Relaxed structures: Bi2Sb2Te5Se

Films of Bi2Sb2Te5Se with (010) faces were cut to different thicknesses. Each has the bulk's composition, and bare surfaces. Indices refer to the conventional cell of the ordered crystal (Cm). On the hexagonal axes of the simpler crystal in which Se and Te aren't told apart, (010) is of the type {11-20}. The in-plane lattice was held at the bulk's, and all atoms relaxed.

Bi2Sb2Te5Se (Cm), relaxed in PBE:
{"group": "Cm", "cell": {"a": 21.384, "b": 4.347, "c": 7.527, "beta": 96.89}, "sites": [["Bi", "2a", 0.0964, 0, 0.704], ["Bi", "2a", 0.0983, 0.5, 0.1944], ["Sb", "2a", 0.4037, 0.5, 0.3012], ["Sb", "2a", 0.4055, 0, 0.8009], ["Se", "2a", 0.1678, 0.5, 0.8902], ["Te", "2a", 0.1807, 0, 0.3949], ["Te", "2a", 0.3249, 0, 0.106], ["Te", "2a", 0.3251, 0.5, 0.6087], ["Te", "2a", 0.4979, 0.5, 0.0006], ["Te", "2a", 0.4995, 0, 0.4991]]}

The (010) surface of Bi2Sb2Te5Se (Cm), 4.3 Å film, relaxed in PBE:
20
Lattice="7.5282 -0.0058 0 -2.5332 21.2345 0 0 0 15.1452" pbc="T T F"
Te 4.035 7.049 4.978
Bi 1.646 8.78 5.257
Te -1.247 10.839 5.319
Sb 3.272 12.668 5.871
Te 0.972 14.354 6.272
Se 0.268 6.989 6.654
Bi 5.503 8.49 6.949
Te 5.984 3.491 7.39
Te 2.537 10.46 7.516
Sb 0.773 1.79 7.563
Sb -0.494 12.407 7.582
Te 1.27 21.078 7.629
Te 4.717 14.108 7.755
Bi 4.237 19.107 8.196
Se -0.998 17.606 8.491
Te 2.239 3.737 8.874
Sb 4.539 2.051 9.274
Te 0.02 0.222 9.826
Bi 0.379 19.398 9.888
Te 2.769 17.666 10.168

The (010) surface of Bi2Sb2Te5Se (Cm), 6.4 Å film, relaxed in PBE:
30
Lattice="7.5282 -0.0058 0 -2.5332 21.2345 0 0 0 17.2904" pbc="T T F"
Te 6.208 10.494 6.382
Se -1.637 17.633 6.422
Te 6.887 2.762 6.454
Te 3.876 6.799 6.457
Te 1.303 14.236 6.509
Bi 3.588 18.888 6.508
Te 0.556 21.226 6.495
Bi 0.903 8.508 6.646
Sb 2.047 2.51 7.17
Sb 3.771 13.061 7.182
Sb 5.246 1.894 8.645
Te 3.48 5.105 8.645
Se -0.143 6.929 8.645
Bi 5.006 8.791 8.645
Te 2.221 10.299 8.645
Sb -0.129 12.86 8.645
Te 5.301 15.076 8.645
Te 2.246 17.222 8.645
Bi -0.275 19.096 8.645
Te 4.459 20.768 8.645
Sb 2.047 2.51 10.12
Sb 3.771 13.061 10.108
Bi 0.903 8.508 10.645
Te 6.887 2.762 10.836
Te 3.876 6.799 10.833
Te 1.303 14.236 10.781
Bi 3.588 18.888 10.783
Te 0.556 21.226 10.795
Te 6.208 10.494 10.908
Se -1.637 17.633 10.868

The (010) surface of Bi2Sb2Te5Se (Cm), 8.6 Å film, relaxed in PBE:
40
Lattice="7.5282 -0.0058 0 -2.5332 21.2345 0 0 0 19.4355" pbc="T T F"
Te 3.895 7.312 4.746
Bi 1.44 8.938 5.154
Te -1.231 11.127 5.172
Sb 3.363 12.905 5.49
Te 1.124 14.715 5.801
Se 0.156 7.27 6.838
Bi 5.253 8.746 6.861
Te 6.157 3.245 7.274
Te 2.505 10.765 7.25
Sb -0.346 12.853 7.291
Te 4.742 14.452 7.348
Sb 0.914 1.503 7.46
Te 1.312 20.833 7.663
Bi 4.116 18.76 8.013
Se -1.025 17.367 8.101
Te 2.307 3.429 8.906
Sb 4.724 1.841 9.237
Te 4.041 6.758 9.247
Bi 1.473 8.41 9.589
Te -2.5 21.062 9.662
Te -1.234 10.445 9.774
Bi 0.206 19.027 9.846
Sb 3.458 12.459 10.198
Te 2.774 17.375 10.188
Te 1.04 14.046 10.529
Se 0.242 6.75 11.335
Bi 5.383 8.143 11.423
Te 2.578 10.216 11.773
Sb -0.352 12.12 11.975
Sb 0.92 2.236 12.144
Te 6.009 3.835 12.087
Te 3.771 0.148 12.185
Te 4.89 13.862 12.161
Se -1.11 17.888 12.598
Bi 3.986 19.363 12.574
Te 2.39 4.097 13.635
Sb 4.63 2.288 13.946
Te 0.036 0.51 14.264
Bi 0.173 19.556 14.282
Te 2.629 17.929 14.689
